Relaxed structures: CoNi2Si6

In CoNi2Si6, every Ni atom was replaced by Pd, Ir or Pt. Each began in the structure of CoNi2Si6, and the atoms and the lattice relaxed within its symmetry.

CoPt2Si6 (I4/mmm), held on the lattice of CoNi2Si6, relaxed in PBE (Quantum ESPRESSO):
{"group": "I4/mmm", "cell": {"a": 3.823, "c": 16.14}, "sites": [["Co", "2a", 0, 0, 0], ["Pt", "4e", 0, 0, 0.3373], ["Si", "4d", 0, 0.5, 0.25], ["Si", "8g", 0, 0.5, 0.0742]]}
